Relaxed structures: HgS

In HgS, every S atom was replaced by O, Se or Te. Each began in the structure of HgS, and the atoms and the lattice relaxed within its symmetry.

HgO (P63mc), unstable to distortion according to a learned potential, relaxed in PBEsol (VASP):
{"group": "P6_3mc", "cell": {"a": 3.756, "c": 17.223}, "sites": [["Hg", "2a", 0, 0, 0.4942], ["Hg", "2b", "1/3", "2/3", 0.161], ["Hg", "2b", "1/3", "2/3", 0.8277], ["O", "2a", 0, 0, 0.1299], ["O", "2b", "1/3", "2/3", 0.2976], ["O", "2b", "1/3", "2/3", 0.9647]]}

HgTe (P63mc), relaxed in PBEsol (VASP):
{"group": "P6_3mc", "cell": {"a": 4.607, "c": 22.611}, "sites": [["Hg", "2a", 0, 0, 0.4999], ["Hg", "2b", "1/3", "2/3", 0.167], ["Hg", "2b", "1/3", "2/3", 0.8334], ["Te", "2a", 0, 0, 0.1251], ["Te", "2b", "1/3", "2/3", 0.2916], ["Te", "2b", "1/3", "2/3", 0.9581]]}

HgTe (P63mc), relaxed in rSCAN (VASP):
{"group": "P6_3mc", "cell": {"a": 4.656, "c": 22.862}, "sites": [["Hg", "2a", 0, 0, 0.5], ["Hg", "2b", "1/3", "2/3", 0.167], ["Hg", "2b", "1/3", "2/3", 0.8334], ["Te", "2a", 0, 0, 0.125], ["Te", "2b", "1/3", "2/3", 0.2916], ["Te", "2b", "1/3", "2/3", 0.958]]}

HgTe (P63mc), relaxed in LDA (SIESTA):
{"group": "P6_3mc", "cell": {"a": 4.599, "c": 22.544}, "sites": [["Hg", "2a", 0, 0, 0.4999], ["Hg", "2b", "1/3", "2/3", 0.1668], ["Hg", "2b", "1/3", "2/3", 0.8333], ["Te", "2a", 0, 0, 0.1252], ["Te", "2b", "1/3", "2/3", 0.2916], ["Te", "2b", "1/3", "2/3", 0.9582]]}

HgSe (P63mc), held on the lattice of HgS, relaxed in PBEsol (VASP):
{"group": "P6_3mc", "cell": {"a": 4.164, "c": 20.392}, "sites": [["Hg", "2a", 0, 0, 0.4999], ["Hg", "2b", "1/3", "2/3", 0.1667], ["Hg", "2b", "1/3", "2/3", 0.8332], ["Se", "2a", 0, 0, 0.1252], ["Se", "2b", "1/3", "2/3", 0.2917], ["Se", "2b", "1/3", "2/3", 0.9583]]}
